Crystal record: In5GaAs5P (Pm)

This crystal was derived from In5GaP6 (Pm; itself made from InP by substitution) by replacing 83.3% of the P by As in an ordered pattern.

LDA: plane-wave DFT (VASP), gave the structure
MACE-MPA-0+D3(BJ): machine-learned potential, relaxed for itself

Computing times, on virtual CPUs of a shared server
Method | k-points | One run
LDA (VASP) | 4×7×3 | 3.5 min on 2 CPUs
MACE-MPA-0+D3(BJ) | n/a | under 1 s on 1 CPU
One run is the wall time to compute the 12-atom cell from scratch, at fixed geometry with those k-points, plus any analysis of its bands, orbitals and charges, which differs between methods.

The formation energy's elemental references include orthorhombic P.

data_In5GaAs5P
_symmetry_space_group_name_H-M 'Pm'
_symmetry_Int_Tables_number 6
_cell_length_a 7.271
_cell_length_b 4.191
_cell_length_c 10.267
_cell_angle_alpha 90
_cell_angle_beta 90.08
_cell_angle_gamma 90
loop_
_atom_site_label
_atom_site_fract_x
_atom_site_fract_y
_atom_site_fract_z
As1 0.5168 0.5 0.2528
As2 0.9844 0 0.2634
P1 0.8335 0.5 0.57
As3 0.6707 0 0.9083
As4 0.3323 0 0.5844
As5 0.164 0.5 0.9206
Ga1 0.8333 0.5 0.3402
In1 0.9961 0 0.0095
In2 0.5043 0.5 0.9981
In3 0.3329 0 0.3321
In4 0.1566 0.5 0.6658
In5 0.6753 0 0.655

Ga has 3 As at 2.47 to 2.49 and 1 P at 2.36 Å.

Method | Formation energy (eV/atom) | Volume per atom (Å³) | Bulk modulus (GPa)
LDA | −0.216 | 26.08 | n/a
MACE-MPA-0+D3(BJ) | −0.197 | 27.22 | 61

It has no band gap in LDA. The tight-binding model GFN1-xTB has no result, as it failed a test of convergence.

At 0 K, MACE-MPA-0+D3(BJ) finds no imaginary vibration in a supercell of 24 atoms.